Relaxed structures: Mo4Cr5

One point defect at a time was put into Mo4Cr5: Cr vacancy (8-fold site); Cr vacancy (14-fold site); Mo vacancy. The perfect cell has 27 atoms. Its lattice was held, and the atoms relaxed.

Mo4Cr5 (I4/mmm), relaxed in PBEsol:
{"group": "I4/mmm", "cell": {"a": 8.901, "c": 2.982}, "sites": [["Cr", "2a", 0, 0, 0], ["Cr", "8h", 0.1632, 0.1632, 0.5], ["Mo", "8i", 0, 0.3236, 0]]}

A neutral Cr vacancy (8-fold site) in Mo4Cr5 (I4/mmm), 27-atom cell, relaxed in r2SCAN:
{"group": "I4/mmm", "cell": {"a": 8.958, "c": 8.998}, "sites": [["Cr", "4e", 0, 0, 0.3354], ["Cr", "8h", 0.164, 0.164, 0.5], ["Cr", "16m", 0.1652, 0.1652, 0.1705], ["Mo", "8i", 0, 0.3187, 0], ["Mo", "16n", 0, 0.3234, 0.3335]]}

A neutral Cr vacancy (8-fold site) in Mo4Cr5 (I4/mmm), 27-atom cell, relaxed in PBEsol:
{"group": "I4/mmm", "cell": {"a": 8.901, "c": 8.947}, "sites": [["Cr", "4e", 0, 0, 0.3353], ["Cr", "8h", 0.1641, 0.1641, 0.5], ["Cr", "16m", 0.1649, 0.1649, 0.1702], ["Mo", "8i", 0, 0.3192, 0], ["Mo", "16n", 0, 0.3237, 0.3335]]}

A neutral Cr vacancy (14-fold site) in Mo4Cr5 (I4/mmm), 27-atom cell, relaxed in r2SCAN:
{"group": "Fmm2", "cell": {"a": 8.998, "b": 12.668, "c": 12.668}, "sites": [["Cr", "4a", 0, 0, 0.3303], ["Cr", "4a", 0, 0, 0.666], ["Cr", "8c", 0, 0.1619, 0.1673], ["Cr", "8d", 0.1634, 0, 0.5035], ["Cr", "8d", 0.1694, 0, 0.1701], ["Cr", "8d", 0.1716, 0, 0.8239], ["Cr", "16e", 0.1678, 0.165, 0.6651], ["Mo", "8c", 0, 0.1609, 0.8279], ["Mo", "8c", 0, 0.1643, 0.5056], ["Mo", "16e", 0.1652, 0.1567, 0.0057], ["Mo", "16e", 0.1669, 0.1625, 0.3301]]}

A neutral Cr vacancy (14-fold site) in Mo4Cr5 (I4/mmm), 27-atom cell, relaxed in PBEsol:
{"group": "Fmm2", "cell": {"a": 8.947, "b": 12.588, "c": 12.588}, "sites": [["Cr", "4a", 0, 0, 0.33], ["Cr", "4a", 0, 0, 0.6661], ["Cr", "8c", 0, 0.1621, 0.1671], ["Cr", "8d", 0.1638, 0, 0.5034], ["Cr", "8d", 0.1685, 0, 0.1694], ["Cr", "8d", 0.171, 0, 0.8247], ["Cr", "16e", 0.1677, 0.1648, 0.6653], ["Mo", "8c", 0, 0.1609, 0.8283], ["Mo", "8c", 0, 0.1644, 0.5054], ["Mo", "16e", 0.1653, 0.1573, 0.0055], ["Mo", "16e", 0.1669, 0.1624, 0.3301]]}

A neutral Mo vacancy in Mo4Cr5 (I4/mmm), 27-atom cell, relaxed in r2SCAN:
{"group": "Imm2", "cell": {"a": 8.958, "b": 8.998, "c": 8.958}, "sites": [["Cr", "2a", 0, 0, 0.9927], ["Cr", "4c", 0.1639, 0.5, 0.8371], ["Cr", "4c", 0.1642, 0.5, 0.1646], ["Cr", "4d", 0, 0.3317, 0.999], ["Cr", "8e", 0.1633, 0.1662, 0.837], ["Cr", "8e", 0.1646, 0.168, 0.1635], ["Mo", "2a", 0, 0, 0.3206], ["Mo", "4c", 0.1779, 0.5, 0.4988], ["Mo", "4d", 0, 0.3301, 0.6764], ["Mo", "4d", 0, 0.3323, 0.3244], ["Mo", "8e", 0.176, 0.1643, 0.502]]}

A neutral Mo vacancy in Mo4Cr5 (I4/mmm), 27-atom cell, relaxed in PBEsol:
{"group": "Imm2", "cell": {"a": 8.901, "b": 8.947, "c": 8.901}, "sites": [["Cr", "2a", 0, 0, 0.993], ["Cr", "4c", 0.1638, 0.5, 0.8371], ["Cr", "4c", 0.1645, 0.5, 0.1644], ["Cr", "4d", 0, 0.3317, 0.9989], ["Cr", "8e", 0.1629, 0.1656, 0.8365], ["Cr", "8e", 0.1646, 0.1681, 0.1635], ["Mo", "2a", 0, 0, 0.3217], ["Mo", "4c", 0.1775, 0.5, 0.4988], ["Mo", "4d", 0, 0.33, 0.6759], ["Mo", "4d", 0, 0.3322, 0.3247], ["Mo", "8e", 0.1753, 0.1642, 0.5023]]}
